Crystal record: Ni6PdAg3InSn (P3m1)

Ni6PdAg3InSn was built from Ni6AuAg3In2 (P3m1; itself made from NiIn by substitution) by replacing 50% of the In by Sn in an ordered pattern, then replacing Au by Pd.

Structure relaxed by PBEsol in our DFT code. Relaxed separately: the hybrid HSE06 (our DFT code) and the machine-learned potential PET-OMat-S.

Computing times, on virtual CPUs of a shared AMD EPYC server
Method | k-points | One run
PBEsol (our DFT code) | 7×7×4 | 66 s on 1 CPU
r2SCAN-L (VASP) | 7×7×4 | not given
r2SCAN (our DFT code) | 7×7×4 | 57 s on 1 CPU
HSE12 (our DFT code) | 7×7×4 | 52 s on 16 CPUs
HSE06 (our DFT code) | 7×7×4 | 72 s on 12 CPUs
PET-OMat-S | n/a | under 1 s on 1 CPU
One run is the wall time to compute the 12-atom cell from scratch, at fixed geometry with those k-points, plus any analysis of its bands, orbitals and charges, which differs between methods.

The properties listed below are for a state with no moment on Ni. HSE06 tends to make a metal's bands too wide and its moments too large, so a GGA is often nearer to measurement. The density of states is a broadened average over interpolated bands, and can be 20% or more from the value at the Fermi level itself.

The crystal is trigonal (P3m1). Its primitive cell in fractional coordinates:
a, b, c = 4.894, 4.894, 8.867 Å; α, β, γ = 90°, 90°, 120°
Ni 0.3311 0.1655 0.9982
Ni 0.8345 0.1655 0.9982
Ni 0.8345 0.6689 0.9982
Ni 0.3318 0.1659 0.5106
Ni 0.8341 0.1659 0.5106
Ni 0.8341 0.6682 0.5106
Ag 0 0 0.2578
Ag 0.6667 0.3333 0.2576
Ag 0.3333 0.6667 0.3972
Sn 0.3333 0.6667 0.0558
In 0.6667 0.3333 0.7539
Pd 0 0 0.7514

Property | PBEsol | HSE06 | PET-OMat-S
Formation energy (eV/atom) | 0.083 | 0.135 | 0.065
Volume per atom (Å³) | 15.33 | 15.80 | 16.08
Bulk modulus (GPa) | n/a | n/a | 113
Density of states within 0.4 eV of E_F (states/eV per atom) | 1.07 | 0.54 | n/a
Shear modulus (GPa) | n/a | n/a | 36
Debye temperature from elasticity (K) | n/a | n/a | 268

It has no band gap in PBEsol, and the states at the Fermi level are mainly Ni d. It has none in HSE12 or HSE06 either.

At 0 K, r2SCAN in our DFT code finds no imaginary vibration at the zone centre. In PBEsol it is unstable against its elements.